Computed properties of ZrNbCO (P4/mmm)

ZrNbCO was modelled from ZrNbCN (P4/mmm; itself made from NbN by substitution) by replacing N by O.

Method
The geometry is from PBEsol (our DFT code, 420 eV cutoff) under symmetry constraints. Values from the machine-learned potential MACE-MPA-0 follow a separate relaxation.

Computing times, on virtual CPUs of a shared Intel Xeon server
Method | k-points | One run
PBEsol (our DFT code) | 13×13×9 | 35 s on 1 CPU
r2SCAN (our DFT code) | 13×13×9 | 54 s on 1 CPU
SCAN+rVV10 (VASP) | 13×13×9 | not given
HSE06 (our DFT code) | 11×11×7 | 74 s on 2 CPUs
RPA@r2SCAN (VASP) | n/a | not given
MACE-MPA-0 | n/a | under 1 s on 1 CPU
PBEsol+DMFT (w2dynamics) | 20×20×14 | not given
One run is the wall time to compute the 4-atom cell from scratch, at fixed geometry with those k-points, plus any analysis of its bands, orbitals and charges, which differs between methods. The RPA's time for a cell covers about twenty starts of its program, on the primitive cell and several k-meshes, which count as one run. DMFT's k-points and times are for primitive cells, which can have fewer atoms, and one run covers its bands and all the iterations of its loop.

The formation energy's elemental references include diamond-cubic C. The plasma energy is the unscreened one, from the bands' slopes on the Fermi surface, which was sampled on a fine grid of its own, and not on the k-mesh. It is not the plasmon's energy, which is shifted by transitions between bands. Among metals that have been measured, Drude fits to optical data mostly come within 10% of such values for simple and noble metals. They are up to about 40% lower for transition metals and their compounds, and lower still for strongly correlated ones. The mean over directions is a root mean square, and can be far from the value in any one direction: here the values in the basal plane and along c differ by a factor of up to 1.6. The resistivity is only the part that phonons cause in a perfect, ordered crystal, by the Boltzmann equation with harmonic phonons and no thermal expansion. In tests, half of 74 compounds measured 1.1 to 2 times r2SCAN's value, or 1.2 to 2.1 times PBEsol's, in part from their defects. A quarter measured more, carbides often several times as much, and a few about a third less than was computed. Oxides are less sure: in IrO₂, both functionals give only about a quarter of a clean crystal's value. The mean over directions is the inverse of the mean conductivity, and is near a polycrystal's value.

Structure
Tetragonal, P4/mmm (No. 123), with a = 3.163 Å, c = 4.568 Å
C 1d (1/2, 1/2, 1/2)
O 1a (0, 0, 0)
Zr 1c (1/2, 1/2, 0)
Nb 1b (0, 0, 1/2)

Properties
Property | Method and value
Formation energy (eV/atom) | PBEsol gives −1.511, MACE-MPA-0 gives −1.510
Volume per atom (Å³) | PBEsol gives 11.42, MACE-MPA-0 gives 11.73
Resistivity from phonons at 300 K (mean over directions), in μΩ cm | PBEsol gives 24.1
Drude plasma energy (mean over directions), in eV | PBEsol gives 7.29

It has no band gap in PBEsol, and the states at the Fermi level are mainly Nb d and Zr d. It has none in HSE06 either. Dynamical mean-field theory (PBEsol+DMFT in w2dynamics; U = 3.1 eV and J = 0.48 eV on Nb d; a static U of 8 eV on O p) describes the paramagnet at 600 K. Such results depend on U and J, and some true Mott insulators stay metals. The paramagnet is a Fermi liquid. It has a mass enhancement of 1.1 and no large unscreened d moment.

Stability
At 0 K, PBEsol finds no imaginary vibration in a supercell of 192 atoms, though r2SCAN in our DFT code finds an imaginary vibration in a supercell of 192 atoms, which may only come from too few k-points. The RPA's numerical error is about 5 meV per atom in a crystal with a clear gap and 15 in one without, or at times three times that, so it doesn't resolve smaller differences. In RPA@r2SCAN (VASP), at the PBEsol geometry and so with some strain energy, this crystal's formation energy from the elements is −1.543 eV/atom.